Relaxed structures: RbH

In RbH, one Rb atom in 16 was replaced by Cs or Ba. All runs used one cell of 32 atoms, in which the atoms and the lattice relaxed.

RbH (Pm-3m), relaxed in r2SCAN (VASP):
{"group": "Pm-3m", "cell": {"a": 3.571}, "sites": [["H", "1b", 0.5, 0.5, 0.5], ["Rb", "1a", 0, 0, 0]]}

RbH (Pm-3m), relaxed in PBEsol (GPAW):
{"group": "Pm-3m", "cell": {"a": 3.511}, "sites": [["H", "1b", 0.5, 0.5, 0.5], ["Rb", "1a", 0, 0, 0]]}

Cs substituting for Rb in RbH (Pm-3m), 1 in 16, relaxed in r2SCAN (VASP):
{"group": "Fm-3m", "cell": {"a": 14.356}, "sites": [["Cs", "4a", 0, 0, 0], ["H", "32f", 0.124, 0.124, 0.376], ["H", "32f", 0.1274, 0.1274, 0.1274], ["Rb", "4b", 0, 0, 0.5], ["Rb", "8c", 0.25, 0.25, 0.25], ["Rb", "24d", 0, 0.25, 0.25], ["Rb", "24e", 0, 0, 0.2526]]}

Cs substituting for Rb in RbH (Pm-3m), 1 in 16, relaxed in PBEsol (GPAW):
{"group": "Fm-3m", "cell": {"a": 14.109}, "sites": [["Cs", "4a", 0, 0, 0], ["H", "32f", 0.1241, 0.1241, 0.3759], ["H", "32f", 0.1271, 0.1271, 0.1271], ["Rb", "4b", 0, 0, 0.5], ["Rb", "8c", 0.25, 0.25, 0.25], ["Rb", "24d", 0, 0.25, 0.25], ["Rb", "24e", 0, 0, 0.252]]}

Ba substituting for Rb in RbH (Pm-3m), 1 in 16, spin-polarized, relaxed in r2SCAN (VASP):
{"group": "Fm-3m", "cell": {"a": 14.357}, "sites": [["Ba", "4a", 0, 0, 0], ["H", "32f", 0.1172, 0.1172, 0.1172], ["H", "32f", 0.1267, 0.1267, 0.3733], ["Rb", "4b", 0, 0, 0.5], ["Rb", "8c", 0.25, 0.25, 0.25], ["Rb", "24d", 0, 0.25, 0.25], ["Rb", "24e", 0, 0, 0.2549]]}

Ba substituting for Rb in RbH (Pm-3m), 1 in 16, spin-polarized, relaxed in PBEsol (GPAW):
{"group": "Fm-3m", "cell": {"a": 14.127}, "sites": [["Ba", "4a", 0, 0, 0], ["H", "32f", 0.1169, 0.1169, 0.1169], ["H", "32f", 0.1268, 0.1268, 0.3732], ["Rb", "4b", 0, 0, 0.5], ["Rb", "8c", 0.25, 0.25, 0.25], ["Rb", "24d", 0, 0.25, 0.25], ["Rb", "24e", 0, 0, 0.2546]]}
